Relaxed structures: CdPtH6

Hydrostatic pressure was applied to CdPtH6. The atoms and the lattice relaxed at each pressure.

CdPtH6 (R-3), at 1.5 GPa, relaxed in PBEsol (VASP):
{"group": "R-3", "cell": {"a": 4.474, "c": 11.869}, "sites": [["Cd", "3a", 0, 0, 0], ["H", "18f", 0.003, 0.3897, 0.091], ["Pt", "3b", 0, 0, 0.5]]}

CdPtH6 (R-3), at 3 GPa, relaxed in PBEsol (VASP):
{"group": "R-3", "cell": {"a": 4.421, "c": 11.769}, "sites": [["Cd", "3a", 0, 0, 0], ["H", "18f", 0.0048, 0.6079, 0.909], ["Pt", "3b", 0, 0, 0.5]]}

CdPtH6 (R-3), at 6 GPa, relaxed in PBEsol (VASP):
{"group": "R-3", "cell": {"a": 4.341, "c": 11.6}, "sites": [["Cd", "3a", 0, 0, 0], ["H", "18f", 0.0164, 0.6038, 0.9092], ["Pt", "3b", 0, 0, 0.5]]}
